Crystal record: ScTiBiAlO6 (R3)

This crystal was modelled from Sc2BiAlO6 (R3; itself made from ScBiO3 by substitution) by replacing 50% of the Sc by Ti in an ordered pattern.

Structure relaxed by PBEsol in the program Quantum ESPRESSO. Also run on that structure: optB86b-vdW+U (VASP; U = 4.2 eV on Ti d). Relaxed separately: the machine-learned potential SevenNet-0.

Computing times, on virtual CPUs of a shared server
Method | k-points | One run
PBEsol (Quantum ESPRESSO) | 7×7×7 | 3.7 min on 16 CPUs
optB86b-vdW+U (VASP) | 7×7×7 | not given
r2SCAN (VASP) | 7×7×7 | not given
SevenNet-0 | n/a | under 1 s on 1 CPU
One run is the wall time to compute the 10-atom cell from scratch, at fixed geometry with those k-points, plus any analysis of its bands, orbitals and charges, which differs between methods.

A machine-learned potential finds that this structure, once disturbed, distorts and gains at least 10 meV per atom. The density of states is a broadened average over interpolated bands, and can be 20% or more from the value at the Fermi level itself. PBEsol often misses the gap of magnetic compounds like this one. The spins were started parallel, and another order may lie lower.

data_ScTiBiAlO6
_symmetry_space_group_name_H-M 'R3'
_symmetry_Int_Tables_number 146
_cell_length_a 5.38
_cell_length_b 5.38
_cell_length_c 13.514
_cell_angle_alpha 90
_cell_angle_beta 90
_cell_angle_gamma 120
loop_
_atom_site_label
_atom_site_fract_x
_atom_site_fract_y
_atom_site_fract_z
O1 0.299 0.0705 0.1176
O2 0.3345 0.3127 0.2923
Al1 0 0 0.0223
Ti1 0 0 0.2332
Sc1 0 0 0.7038
Bi1 0 0 0.4681

At 0 K, SevenNet-0 finds no imaginary vibration in a supercell of 80 atoms.

Property | PBEsol | optB86b-vdW+U | SevenNet-0
Formation energy (eV/atom) | −2.610 | n/a | −2.588
Spin moment per atom (μB) | 0.06 | 0.09 | n/a
Volume per atom (Å³) | 11.29 | n/a | 11.74
Bulk modulus (GPa) | n/a | n/a | 136
Density of states within 0.4 eV of E_F (states/eV per atom) | 0.29 | 0.16 | n/a

It has no band gap in PBEsol, and the states at the Fermi level are mainly Bi p, Ti d and O p.